Relaxed structures: BaTaO3

The amount of Nb in BaTaO3 was varied, by putting it in place of one Ta atom in cells of 40 and 20 atoms. In each cell the atoms and the lattice relaxed.

Nb substituting for Ta in BaTaO3 (Pm-3m), 12.5% Nb, relaxed in r2SCAN (VASP):
{"group": "Pm-3m", "cell": {"a": 8.195}, "sites": [["Ba", "8g", 0.2485, 0.2485, 0.2485], ["Nb", "1a", 0, 0, 0], ["O", "6e", 0, 0, 0.2542], ["O", "6f", 0.2503, 0.5, 0.5], ["O", "12h", 0, 0.251, 0.5], ["Ta", "1b", 0.5, 0.5, 0.5], ["Ta", "3c", 0, 0.5, 0.5], ["Ta", "3d", 0, 0, 0.5]]}

Nb substituting for Ta in BaTaO3 (Pm-3m), 12.5% Nb, relaxed in PBEsol (VASP):
{"group": "Pm-3m", "cell": {"a": 8.147}, "sites": [["Ba", "8g", 0.2485, 0.2485, 0.2485], ["Nb", "1a", 0, 0, 0], ["O", "6e", 0, 0, 0.2529], ["O", "6f", 0.2502, 0.5, 0.5], ["O", "12h", 0, 0.2507, 0.5], ["Ta", "1b", 0.5, 0.5, 0.5], ["Ta", "3c", 0, 0.5, 0.5], ["Ta", "3d", 0, 0, 0.5]]}

Nb substituting for Ta in BaTaO3 (Pm-3m), 25% Nb, relaxed in r2SCAN (VASP):
{"group": "Im-3m", "cell": {"a": 8.196}, "sites": [["Ba", "8c", 0.25, 0.25, 0.25], ["Nb", "2a", 0, 0, 0], ["O", "12d", 0, 0.25, 0.5], ["O", "12e", 0, 0, 0.2535], ["Ta", "6b", 0, 0, 0.5]]}

Nb substituting for Ta in BaTaO3 (Pm-3m), 25% Nb, relaxed in PBEsol (VASP):
{"group": "Im-3m", "cell": {"a": 8.147}, "sites": [["Ba", "8c", 0.25, 0.25, 0.25], ["Nb", "2a", 0, 0, 0], ["O", "12d", 0, 0.25, 0.5], ["O", "12e", 0, 0, 0.2524], ["Ta", "6b", 0, 0, 0.5]]}
